Relaxed structures: WMoS4

One point defect at a time was put into WMoS4: S vacancy (next to 3 W); F interstitial. The perfect cell has 24 atoms. Its lattice was held, and the atoms relaxed.

A neutral F interstitial in WMoS4 (P-6m2), 24-atom cell, relaxed in PBE+D3(BJ) (GPAW):
25
Lattice="6.3033 0 0 -3.1516 5.4588 0 0 0 12.1018" pbc="T T T"
W 1.625 0.912 0.015
W 4.772 0.912 0.015
W 0.047 3.645 0.015
W 3.199 3.643 0.064
S 0.047 1.823 1.577
S 3.198 1.808 1.599
S -1.515 4.56 1.598
S 1.609 4.56 1.599
S 1.63 0.892 4.291
S 4.752 0.891 4.291
S 0.039 3.647 4.292
S 3.191 3.63 4.314
Mo 0.039 1.809 5.808
Mo 3.192 1.808 5.863
Mo -1.535 4.54 5.864
Mo 1.613 4.54 5.863
S 1.59 0.915 7.391
S 4.793 0.915 7.389
S 0.038 3.599 7.393
S 3.191 3.629 7.434
F 3.202 0.008 8.983
S 0.047 1.823 10.536
S 3.198 1.852 10.578
S -1.552 4.54 10.576
S 1.646 4.539 10.577
